Relaxed structures: TaSe2

One point defect at a time was put into a sheet of TaSe2: Ta-on-Se antisite; Se-on-Ta antisite. The perfect cell has 36 atoms. Its lattice was held, and the atoms relaxed.

A neutral Ta-on-Se antisite in a sheet of TaSe2, 36-atom cell, relaxed in r2SCAN:
36
Lattice="10.417 5.9964 0 -10.4015 6.0232 0 0 0 16.3865" pbc="T T F"
Ta 1.331 2.228 6.301
Se 3.825 2.777 6.471
Se 2.078 5.621 6.511
Se -8.298 5.821 6.47
Se -4.799 5.785 6.456
Se 9.186 5.905 6.51
Se 3.881 8.728 6.48
Se -3.013 8.809 6.48
Se -2.978 2.789 6.572
Se -1.292 5.696 6.569
Se 5.628 5.785 6.557
Se 0.407 8.763 6.559
Ta -4.862 3.808 8.137
Ta -3.112 6.819 8.136
Ta -1.175 3.685 8.228
Ta 5.66 3.752 8.173
Ta 0.485 6.684 8.21
Ta 3.797 6.74 8.162
Ta 7.468 6.75 8.21
Ta -6.494 6.76 8.152
Ta 2.187 9.752 8.173
Ta -1.334 9.881 8.16
Ta 0.393 0.909 8.356
Ta 2.012 3.711 8.351
Se 3.909 2.736 9.824
Se -3.078 2.804 9.802
Se -8.222 5.773 9.834
Se -4.771 5.771 9.812
Se -1.355 5.776 9.802
Se 5.601 5.763 9.794
Se 3.904 8.747 9.817
Se -3.017 8.78 9.814
Se 0.412 8.797 9.792
Se 9.065 5.728 9.932
Se 2.169 5.808 9.929
Se 0.383 2.786 10.118

A neutral Ta-on-Se antisite in a sheet of TaSe2, 36-atom cell, relaxed in PBEsol:
36
Lattice="10.2843 5.92 0 -10.269 5.9465 0 0 0 16.3865" pbc="T T F"
Ta 1.313 2.224 6.315
Se 3.791 2.749 6.492
Se 2.036 5.527 6.517
Se -1.266 5.614 6.536
Se -8.202 5.744 6.454
Se -4.748 5.723 6.459
Se 5.566 5.718 6.525
Se 9.074 5.852 6.503
Se 0.407 8.643 6.539
Se 3.821 8.616 6.478
Se -2.987 8.693 6.487
Se -2.937 2.746 6.552
Ta -4.784 3.751 8.13
Ta -3.028 6.698 8.136
Ta -1.302 9.76 8.145
Ta -1.187 3.644 8.227
Ta 5.578 3.742 8.175
Ta 0.444 6.605 8.205
Ta 3.766 6.628 8.15
Ta -6.439 6.652 8.16
Ta 7.35 6.672 8.202
Ta 2.142 9.664 8.161
Ta 0.401 0.877 8.363
Ta 2.021 3.663 8.384
Se 3.876 2.69 9.848
Se -3.027 2.771 9.812
Se -4.712 5.701 9.808
Se -1.325 5.679 9.827
Se 5.531 5.705 9.815
Se 3.843 8.641 9.8
Se -2.982 8.665 9.8
Se 0.407 8.684 9.79
Se -8.12 5.699 9.874
Se 2.137 5.747 9.929
Se 8.944 5.659 9.93
Se 0.376 2.746 10.124

A neutral Se-on-Ta antisite in a sheet of TaSe2, 36-atom cell, relaxed in r2SCAN:
36
Lattice="10.417 5.9964 0 -10.4015 6.0232 0 0 0 16.3865" pbc="T T F"
Se 8.916 5.64 6.402
Se 0.376 2.89 6.465
Se -8.153 5.658 6.465
Se 5.571 5.745 6.545
Se -4.761 5.751 6.521
Se -1.322 5.82 6.532
Se 2.158 5.776 6.521
Se -3.074 8.717 6.545
Se 3.946 8.715 6.532
Se -3.009 2.717 6.61
Se 3.87 2.735 6.579
Se 0.415 8.814 6.61
Se 1.065 1.12 8.201
Ta -4.815 3.779 8.201
Ta -1.249 3.841 8.201
Ta 2.115 3.789 8.201
Ta 5.678 3.775 8.201
Ta 7.415 6.576 8.201
Ta -6.502 6.711 8.201
Ta -3.098 6.732 8.201
Ta 0.427 6.72 8.201
Ta 3.843 6.722 8.201
Ta 2.271 9.772 8.201
Ta -1.429 9.894 8.201
Se -3.009 2.717 9.792
Se 3.87 2.735 9.824
Se 0.415 8.814 9.792
Se 0.376 2.89 9.938
Se -8.153 5.658 9.938
Se 5.571 5.745 9.858
Se -4.761 5.751 9.881
Se -1.322 5.82 9.871
Se 2.158 5.776 9.881
Se -3.074 8.717 9.858
Se 3.946 8.715 9.871
Se 8.916 5.64 10

A neutral Se-on-Ta antisite in a sheet of TaSe2, 36-atom cell, relaxed in PBEsol:
36
Lattice="10.2843 5.92 0 -10.269 5.9465 0 0 0 16.3865" pbc="T T F"
Se 8.807 5.57 6.393
Se 0.366 2.852 6.468
Se -8.052 5.582 6.468
Se -4.704 5.669 6.519
Se -1.304 5.747 6.523
Se 2.122 5.704 6.519
Se 5.514 5.663 6.536
Se -3.035 8.622 6.536
Se 3.897 8.605 6.523
Se -2.965 2.679 6.591
Se 3.816 2.697 6.562
Se 0.41 8.709 6.591
Se 1.036 1.097 8.201
Ta -4.731 3.706 8.201
Ta 2.102 3.734 8.201
Ta 5.589 3.718 8.201
Ta -1.258 3.794 8.201
Ta 7.32 6.519 8.201
Ta -6.417 6.641 8.201
Ta 3.806 6.63 8.201
Ta -3.057 6.66 8.201
Ta 0.411 6.666 8.201
Ta 2.231 9.625 8.201
Ta -1.388 9.755 8.201
Se -2.965 2.679 9.812
Se 3.816 2.697 9.841
Se 0.41 8.709 9.812
Se 0.366 2.852 9.935
Se -8.052 5.582 9.935
Se -4.704 5.669 9.884
Se -1.304 5.747 9.879
Se 2.122 5.704 9.884
Se 5.514 5.663 9.867
Se -3.035 8.622 9.867
Se 3.897 8.605 9.879
Se 8.807 5.57 10.009
